Relaxed structures: CuIn4MnSe8

In CuIn4MnSe8, every In atom was replaced by Al, Sc or Ga. Each began in the structure of CuIn4MnSe8, and the atoms and the lattice relaxed within its symmetry.

CuIn4MnSe8 (R3m), spin-polarized, relaxed in HSE06:
{"group": "R3m", "cell": {"a": 7.914, "c": 19.238}, "sites": [["Cu", "3a", 0, 0, 0.9991], ["In", "3a", 0, 0, 0.7534], ["In", "9b", 0.0162, 0.5081, 0.8783], ["Mn", "3a", 0, 0, 0.3706], ["Se", "3a", 0, 0, 0.1285], ["Se", "3a", 0, 0, 0.6172], ["Se", "9b", 0.0304, 0.5152, 0.1264], ["Se", "9b", 0.1725, 0.345, 0.9613]]}

CuAl4MnSe8 (R3m), spin-polarized, relaxed in PBEsol:
{"group": "R3m", "cell": {"a": 7.421, "c": 18.07}, "sites": [["Al", "3a", 0, 0, 0.7533], ["Al", "9b", 0.0161, 0.508, 0.8781], ["Cu", "3a", 0, 0, 0.9999], ["Mn", "3a", 0, 0, 0.3702], ["Se", "3a", 0, 0, 0.1316], ["Se", "3a", 0, 0, 0.618], ["Se", "9b", 0.025, 0.5125, 0.1287], ["Se", "9b", 0.1742, 0.3485, 0.9578]]}

CuAl4MnSe8 (R3m), spin-polarized, relaxed in HSE06:
{"group": "R3m", "cell": {"a": 7.471, "c": 18.339}, "sites": [["Al", "3a", 0, 0, 0.2473], ["Al", "9b", 0.1755, 0.351, 0.4555], ["Cu", "3a", 0, 0, 0.0001], ["Mn", "3a", 0, 0, 0.6282], ["Se", "3a", 0, 0, 0.3819], ["Se", "3a", 0, 0, 0.8676], ["Se", "9b", 0.0154, 0.5077, 0.3782], ["Se", "9b", 0.1765, 0.353, 0.2023]]}

CuSc4MnSe8 (R3m), spin-polarized, relaxed in PBEsol:
{"group": "R3m", "cell": {"a": 7.718, "c": 18.604}, "sites": [["Cu", "3a", 0, 0, 0.0014], ["Mn", "3a", 0, 0, 0.3663], ["Sc", "3a", 0, 0, 0.7586], ["Sc", "9b", 0.0117, 0.5058, 0.8785], ["Se", "3a", 0, 0, 0.1296], ["Se", "3a", 0, 0, 0.6223], ["Se", "9b", 0.036, 0.518, 0.1238], ["Se", "9b", 0.171, 0.3419, 0.9606]]}

CuSc4MnSe8 (R3m), spin-polarized, relaxed in HSE06:
{"group": "R3m", "cell": {"a": 7.807, "c": 19.166}, "sites": [["Cu", "3a", 0, 0, 0.9992], ["Mn", "3a", 0, 0, 0.6294], ["Sc", "3a", 0, 0, 0.2471], ["Sc", "9b", 0.1729, 0.3458, 0.4558], ["Se", "3a", 0, 0, 0.3809], ["Se", "3a", 0, 0, 0.8695], ["Se", "9b", 0.0118, 0.5059, 0.3742], ["Se", "9b", 0.1798, 0.3596, 0.2058]]}

CuGa4MnSe8 (R3m), spin-polarized, relaxed in HSE06:
{"group": "R3m", "cell": {"a": 7.56, "c": 18.449}, "sites": [["Cu", "3a", 0, 0, 0.9992], ["Ga", "3a", 0, 0, 0.7518], ["Ga", "9b", 0.0197, 0.5098, 0.8785], ["Mn", "3a", 0, 0, 0.3724], ["Se", "3a", 0, 0, 0.1317], ["Se", "3a", 0, 0, 0.6172], ["Se", "9b", 0.0209, 0.5105, 0.1295], ["Se", "9b", 0.1741, 0.3483, 0.9568]]}

CuGa4MnSe8 (R3m), held on the lattice of CuIn4MnSe8, spin-polarized, relaxed in r2SCAN:
{"group": "R3m", "cell": {"a": 7.902, "c": 19.195}, "sites": [["Cu", "3a", 0, 0, 0.9959], ["Ga", "3a", 0, 0, 0.7517], ["Ga", "9b", 0.0227, 0.5114, 0.8791], ["Mn", "3a", 0, 0, 0.3729], ["Se", "3a", 0, 0, 0.1333], ["Se", "3a", 0, 0, 0.6172], ["Se", "9b", 0.0217, 0.5108, 0.1293], ["Se", "9b", 0.1764, 0.3527, 0.9569]]}

CuGa4MnSe8 (R3m), held on the lattice of CuIn4MnSe8, spin-polarized, relaxed in PBEsol:
{"group": "R3m", "cell": {"a": 7.831, "c": 18.997}, "sites": [["Cu", "3a", 0, 0, 0.0009], ["Ga", "3a", 0, 0, 0.7496], ["Ga", "9b", 0.0193, 0.5096, 0.8788], ["Mn", "3a", 0, 0, 0.3724], ["Se", "3a", 0, 0, 0.133], ["Se", "3a", 0, 0, 0.6144], ["Se", "9b", 0.0291, 0.5145, 0.1271], ["Se", "9b", 0.1773, 0.3546, 0.9596]]}

CuGa4MnSe8 (R3m), held on the lattice of CuIn4MnSe8, spin-polarized, relaxed in HSE06:
{"group": "R3m", "cell": {"a": 7.914, "c": 19.24}, "sites": [["Cu", "3a", 0, 0, 0.9945], ["Ga", "3a", 0, 0, 0.7519], ["Ga", "9b", 0.025, 0.5125, 0.8791], ["Mn", "3a", 0, 0, 0.3737], ["Se", "3a", 0, 0, 0.1342], ["Se", "3a", 0, 0, 0.6172], ["Se", "9b", 0.0207, 0.5103, 0.1306], ["Se", "9b", 0.1774, 0.3548, 0.9554]]}
